Computed properties of Pb2MnZnO4 (P4/mmm)

Pb2MnZnO4 was derived from Pb2MnHgO4 (P4/mmm; itself made from HgBa2CuO4 by substitution) by replacing Hg by Zn.

Method
The geometry is from PBE (VASP, 520 eV cutoff) under symmetry constraints. Values from the machine-learned potential PET-OMat-S follow a separate relaxation.

Computing times, on virtual CPUs of a shared server
Method | k-points | Work | Runs | Total CPU time
PBE (VASP) | 6×6×3 | 4 cells of 16 atoms, relaxed | 43 | 11 h
PET-OMat-S | n/a | 4 cells of 16 atoms, relaxed, some with phonons | 93 | 0.5 min
This crystal was computed as one of a series. A total includes any relaxation, mostly from another method's geometry, and further runs for band edges, spin states, other properties or references, whose cells and meshes can differ.

The cell's proportions changed by 28% as it relaxed. A machine-learned potential finds that this structure, once disturbed, distorts and gains at least 78 meV per atom. PBE often misses the gap of magnetic compounds like this one. The formation energy's elemental references include antiferromagnetic fcc Mn. Bulk Pb2MnZnO4 was computed with one antiparallel order, which can lower its symmetry. At its relaxed geometry under PBE, the parallel order ends about 130 meV per magnetic atom lower, so the moment, gap and stability given are not the ground state's.

Structure
The crystal is tetragonal (P4/mmm). Its 16-atom cell in POSCAR format:
Pb2MnZnO4
1.0
-3.8887 -3.8887 0
-3.8887 3.8887 0
0 0 -8.2986
O Mn Zn Pb
8 2 2 4
Direct
0 0 0.2232
0 0 0.7768
0.75 0.25 0.5
0.75 0.75 0.5
0.5 0.5 0.2232
0.5 0.5 0.7768
0.25 0.75 0.5
0.25 0.25 0.5
0 0 0.5
0.5 0.5 0.5
0 0 0
0.5 0.5 0
0.5 0 0.2761
0.5 0 0.7239
0 0.5 0.2761
0 0.5 0.7239

Properties
Formation energy (eV/atom): PBE gives −1.069
Volume per atom (Å³): PBE gives 15.69, PET-OMat-S gives 16.71

It has no band gap in PBE.

Stability
At 0 K, PET-OMat-S finds it unstable, with imaginary vibration at the zone centre (down to 208i cm⁻¹).